Relaxed structures: IrRhIn2

Films of IrRhIn2 with (110) faces were cut to different thicknesses. Each has the bulk's composition, and bare surfaces. The in-plane lattice was held at the bulk's, and all atoms relaxed.

IrRhIn2 (Fm-3m), relaxed in r2SCAN+SOC:
{"group": "Fm-3m", "cell": {"a": 6.432}, "sites": [["In", "8c", 0.25, 0.25, 0.25], ["Ir", "4b", 0, 0, 0.5], ["Rh", "4a", 0, 0, 0]]}

The (110) surface of IrRhIn2 (Fm-3m), 4.5 Å film, relaxed in r2SCAN:
8
Lattice="4.5468 0 0 0 6.4302 0 0 0 15.2635" pbc="T T F"
In 0 1.578 6.324
In 0 4.853 6.324
Rh 2.273 3.215 6.645
Ir 2.273 0 6.714
Ir 0 3.215 8.55
Rh 0 0 8.618
In 2.273 1.638 8.94
In 2.273 4.793 8.94

The (110) surface of IrRhIn2 (Fm-3m), 4.5 Å film, relaxed in PBEsol:
8
Lattice="4.5269 0 0 0 6.402 0 0 0 15.2635" pbc="T T F"
In 0 1.575 6.316
In 0 4.827 6.316
Ir 2.263 0 6.724
Rh 2.263 3.201 6.669
Ir 0 3.201 8.539
Rh 0 0 8.594
In 2.263 1.626 8.947
In 2.263 4.776 8.947

The (110) surface of IrRhIn2 (Fm-3m), 4.5 Å film, relaxed in r2SCAN+SOC:
8
Lattice="4.548 0 0 0 6.4319 0 0 0 15.2635" pbc="T T F"
In 0 1.579 6.315
In 0 4.853 6.315
Ir 2.274 0 6.718
Rh 2.274 3.216 6.656
Ir 0 3.216 8.546
Rh 0 0 8.607
In 2.274 1.637 8.948
In 2.274 4.795 8.948

The (110) surface of IrRhIn2 (Fm-3m), 6.8 Å film, relaxed in r2SCAN:
12
Lattice="4.5468 0 0 0 6.4302 0 0 0 17.5269" pbc="T T F"
In 0 1.596 6.347
In 0 4.834 6.347
Ir 2.273 0 6.631
Rh 2.273 3.215 6.635
Rh 0 0 8.763
In 2.273 1.609 8.763
Ir 0 3.215 8.763
In 2.273 4.821 8.763
Ir 2.273 0 10.896
Rh 2.273 3.215 10.892
In 0 1.596 11.18
In 0 4.834 11.18

The (110) surface of IrRhIn2 (Fm-3m), 6.8 Å film, relaxed in PBEsol:
12
Lattice="4.5269 0 0 0 6.402 0 0 0 17.5269" pbc="T T F"
In 0 1.59 6.355
In 0 4.812 6.355
Ir 2.263 0 6.638
Rh 2.263 3.201 6.647
Rh 0 0 8.763
In 2.263 1.601 8.763
Ir 0 3.201 8.763
In 2.263 4.801 8.763
Ir 2.263 0 10.889
Rh 2.263 3.201 10.88
In 0 1.59 11.172
In 0 4.812 11.172

The (110) surface of IrRhIn2 (Fm-3m), 6.8 Å film, relaxed in r2SCAN+SOC:
12
Lattice="4.548 0 0 0 6.4319 0 0 0 17.5269" pbc="T T F"
In 0 1.597 6.345
In 0 4.834 6.345
Ir 2.274 0 6.625
Rh 2.274 3.216 6.637
Rh 0 0 8.763
In 2.274 1.608 8.763
Ir 0 3.216 8.763
In 2.274 4.824 8.763
Ir 2.274 0 10.902
Rh 2.274 3.216 10.89
In 0 1.597 11.182
In 0 4.834 11.182

The (110) surface of IrRhIn2 (Fm-3m), 9.1 Å film, relaxed in r2SCAN:
16
Lattice="4.5468 0 0 0 6.4302 0 0 0 19.7904" pbc="T T F"
In 0 1.593 6.3
In 0 4.837 6.3
Ir 2.273 0 6.646
Rh 2.273 3.215 6.651
Ir 0 3.215 8.745
Rh 0 0 8.779
In 2.273 1.604 8.788
In 2.273 4.826 8.788
Ir 2.273 0 11.045
In 0 1.611 11.002
Rh 2.273 3.215 11.011
In 0 4.819 11.002
Rh 0 0 13.139
Ir 0 3.215 13.145
In 2.273 1.622 13.49
In 2.273 4.809 13.49

The (110) surface of IrRhIn2 (Fm-3m), 9.1 Å film, relaxed in PBEsol:
16
Lattice="4.5269 0 0 0 6.402 0 0 0 19.7904" pbc="T T F"
In 0 1.588 6.312
In 0 4.814 6.312
Ir 2.263 0 6.662
Rh 2.263 3.201 6.672
Ir 0 3.201 8.739
Rh 0 0 8.774
In 2.263 1.596 8.801
In 2.263 4.806 8.801
In 0 1.605 10.99
Rh 2.263 3.201 11.016
In 0 4.797 10.99
Ir 2.263 0 11.051
Rh 0 0 13.119
Ir 0 3.201 13.128
In 2.263 1.613 13.478
In 2.263 4.789 13.478

The (110) surface of IrRhIn2 (Fm-3m), 9.1 Å film, relaxed in r2SCAN+SOC:
16
Lattice="4.548 0 0 0 6.4319 0 0 0 19.7904" pbc="T T F"
In 0 1.595 6.3
In 0 4.837 6.3
Ir 2.274 0 6.638
Rh 2.274 3.216 6.65
Ir 0 3.216 8.746
Rh 0 0 8.781
In 2.274 1.603 8.786
In 2.274 4.829 8.786
Ir 2.274 0 11.045
In 0 1.613 11.004
Rh 2.274 3.216 11.01
In 0 4.819 11.004
Rh 0 0 13.141
Ir 0 3.216 13.152
In 2.274 1.621 13.49
In 2.274 4.811 13.49

The (110) surface of IrRhIn2 (Fm-3m), 11.3 Å film, relaxed in r2SCAN:
20
Lattice="4.5468 0 0 0 6.4302 0 0 0 22.0538" pbc="T T F"
In 0 1.595 6.289
In 0 4.836 6.289
Ir 2.273 0 6.628
Rh 2.273 3.215 6.641
Rh 0 0 8.797
In 2.273 1.606 8.763
Ir 0 3.215 8.772
In 2.273 4.824 8.763
Ir 2.273 0 11.027
In 0 1.612 11.027
Rh 2.273 3.215 11.027
In 0 4.819 11.027
Rh 0 0 13.257
In 2.273 1.606 13.291
Ir 0 3.215 13.282
In 2.273 4.824 13.291
Ir 2.273 0 15.425
Rh 2.273 3.215 15.413
In 0 1.595 15.764
In 0 4.836 15.764

The (110) surface of IrRhIn2 (Fm-3m), 11.3 Å film, relaxed in PBEsol:
20
Lattice="4.5269 0 0 0 6.402 0 0 0 22.0538" pbc="T T F"
In 0 1.588 6.311
In 0 4.814 6.311
Ir 2.263 0 6.649
Rh 2.263 3.201 6.664
Rh 0 0 8.802
In 2.263 1.598 8.778
Ir 0 3.201 8.775
In 2.263 4.804 8.778
Ir 2.263 0 11.027
In 0 1.605 11.027
Rh 2.263 3.201 11.027
In 0 4.797 11.027
Rh 0 0 13.252
In 2.263 1.598 13.276
Ir 0 3.201 13.279
In 2.263 4.804 13.276
Ir 2.263 0 15.405
Rh 2.263 3.201 15.39
In 0 1.588 15.743
In 0 4.814 15.743

The (110) surface of IrRhIn2 (Fm-3m), 11.3 Å film, relaxed in r2SCAN+SOC:
20
Lattice="4.548 0 0 0 6.4319 0 0 0 22.0538" pbc="T T F"
In 0 1.595 6.289
In 0 4.836 6.289
Ir 2.274 0 6.623
Rh 2.274 3.216 6.641
Rh 0 0 8.798
In 2.274 1.605 8.763
Ir 0 3.216 8.769
In 2.274 4.826 8.763
Ir 2.274 0 11.027
In 0 1.613 11.027
Rh 2.274 3.216 11.027
In 0 4.819 11.027
Rh 0 0 13.256
In 2.274 1.605 13.291
Ir 0 3.216 13.284
In 2.274 4.826 13.291
Ir 2.274 0 15.431
Rh 2.274 3.216 15.413
In 0 1.595 15.765
In 0 4.836 15.765
